Tetragonal ScRhGeAl4 from first principles

This crystal was modelled from ScRhGaAl4 (P4/mmm) by replacing Ga by Ge.

Method
The geometry is from r2SCAN (our DFT code, 500 eV cutoff) under symmetry constraints. Values from the hybrid HSE06 (our DFT code) and PBEsol (our DFT code) follow a separate relaxation.

Computing times, on virtual CPUs of a shared AMD EPYC server
Method | k-points | One run
r2SCAN (our DFT code) | 10×10×6 | 43 s on 1 CPU
PBEsol (our DFT code) | 10×10×6 | 26 s on 1 CPU
MS0 (VASP) | 10×10×6 | not given
r2SCAN (our DFT code, second run) | 10×10×6 | 28 s on 1 CPU
HSE06 (our DFT code) | 8×8×5 | 37 s on 4 CPUs
PBEsol+DMFT (w2dynamics) | 10×10×6 | not given
One run is the wall time to compute the 7-atom cell from scratch, at fixed geometry with those k-points, plus any analysis of its bands, orbitals and charges, which differs between methods. DMFT's k-points and times are for primitive cells, which can have fewer atoms, and one run covers its bands and all the iterations of its loop.

HSE06 tends to make a metal's bands too wide and its moments too large, so a GGA is often nearer to measurement. The density of states is a broadened average over interpolated bands, and can be 20% or more from the value at the Fermi level itself.

Structure
{"space_group": "P4/mmm (No. 123)", "abc_angstrom": [4.194, 4.194, 6.681], "angles": [90, 90, 90], "sites": [["Al", "4i", 0, 0.5, 0.2986], ["Sc", "1a", 0, 0, 0], ["Ge", "1c", 0.5, 0.5, 0], ["Rh", "1b", 0, 0, 0.5]]}

Stability
At 0 K, PBEsol finds no imaginary vibration at the zone centre.

Properties
Property | Method and value
Formation energy (eV/atom) | r2SCAN gives −0.621, HSE06 gives −0.682, PBEsol gives −0.599
Volume per atom (Å³) | r2SCAN gives 16.79, HSE06 gives 16.78, PBEsol gives 16.62
Bulk modulus (GPa) | r2SCAN gives 108, HSE06 gives 107, PBEsol gives 106
Density of states at E_F (states/eV per atom) | r2SCAN gives 0.29, HSE06 gives 0.26, PBEsol gives 0.34
Shear modulus (GPa) | r2SCAN gives 58, HSE06 gives 53, PBEsol gives 54
Debye temperature from elasticity (K) | r2SCAN gives 459, HSE06 gives 436, PBEsol gives 442

It has no band gap in r2SCAN, and the states at the Fermi level are mainly Al p and Sc d. It has none in HSE06 either. Dynamical mean-field theory (PBEsol+DMFT in w2dynamics; U = 4.5 eV and J = 0.67 eV on Rh d) describes the paramagnet at 600 K. Such results depend on U and J. The paramagnet is a Fermi liquid. It has a mass enhancement of 1.0 and no large unscreened d moment.